Relaxed structures: CoAg

In CoAg, every Co atom was replaced by Ni, Ru or Ir. Each began in the structure of CoAg, and the atoms and the lattice relaxed within its symmetry.

NiAg (R-3m), spin-polarized, relaxed in PBE (Quantum ESPRESSO):
{"group": "R-3m", "cell": {"a": 2.744, "c": 13.232}, "sites": [["Ag", "3a", 0, 0, 0], ["Ni", "3b", 0, 0, 0.5]]}

NiAg (R-3m), spin-polarized, relaxed in r2SCAN (VASP):
{"group": "R-3m", "cell": {"a": 2.716, "c": 13.091}, "sites": [["Ag", "3a", 0, 0, 0], ["Ni", "3b", 0, 0, 0.5]]}

NiAg (R-3m), spin-polarized, relaxed in LDA (SIESTA):
{"group": "R-3m", "cell": {"a": 2.669, "c": 12.8}, "sites": [["Ag", "3a", 0, 0, 0], ["Ni", "3b", 0, 0, 0.5]]}

RuAg (R-3m), spin-polarized, relaxed in PBE (Quantum ESPRESSO):
{"group": "R-3m", "cell": {"a": 2.752, "c": 14.376}, "sites": [["Ag", "3a", 0, 0, 0], ["Ru", "3b", 0, 0, 0.5]]}

RuAg (R-3m), spin-polarized, relaxed in PBEsol (VASP) (doubtful):
{"group": "R-3m", "cell": {"a": 2.705, "c": 13.988}, "sites": [["Ag", "3a", 0, 0, 0], ["Ru", "3b", 0, 0, 0.5]]}

RuAg (R-3m), spin-polarized, relaxed in LDA (SIESTA) (doubtful):
{"group": "R-3m", "cell": {"a": 2.695, "c": 13.9}, "sites": [["Ag", "3a", 0, 0, 0], ["Ru", "3b", 0, 0, 0.5]]}

IrAg (R-3m), spin-polarized, relaxed in PBE (Quantum ESPRESSO):
{"group": "R-3m", "cell": {"a": 2.764, "c": 14.37}, "sites": [["Ag", "3a", 0, 0, 0], ["Ir", "3b", 0, 0, 0.5]]}

IrAg (R-3m), spin-polarized, relaxed in PBEsol (VASP):
{"group": "R-3m", "cell": {"a": 2.732, "c": 14.034}, "sites": [["Ag", "3a", 0, 0, 0], ["Ir", "3b", 0, 0, 0.5]]}

IrAg (R-3m), spin-polarized, relaxed in LDA (SIESTA):
{"group": "R-3m", "cell": {"a": 2.718, "c": 13.928}, "sites": [["Ag", "3a", 0, 0, 0], ["Ir", "3b", 0, 0, 0.5]]}

RuAg (R-3m), held on the lattice of CoAg, relaxed in PBE (Quantum ESPRESSO):
{"group": "R-3m", "cell": {"a": 2.713, "c": 13.73}, "sites": [["Ag", "3a", 0, 0, 0], ["Ru", "3b", 0, 0, 0.5]]}

RuAg (R-3m), held on the lattice of CoAg, relaxed in PBEsol (VASP):
{"group": "R-3m", "cell": {"a": 2.668, "c": 13.335}, "sites": [["Ag", "3a", 0, 0, 0], ["Ru", "3b", 0, 0, 0.5]]}

RuAg (R-3m), held on the lattice of CoAg, relaxed in LDA (SIESTA):
{"group": "R-3m", "cell": {"a": 2.652, "c": 13.101}, "sites": [["Ag", "3a", 0, 0, 0], ["Ru", "3b", 0, 0, 0.5]]}
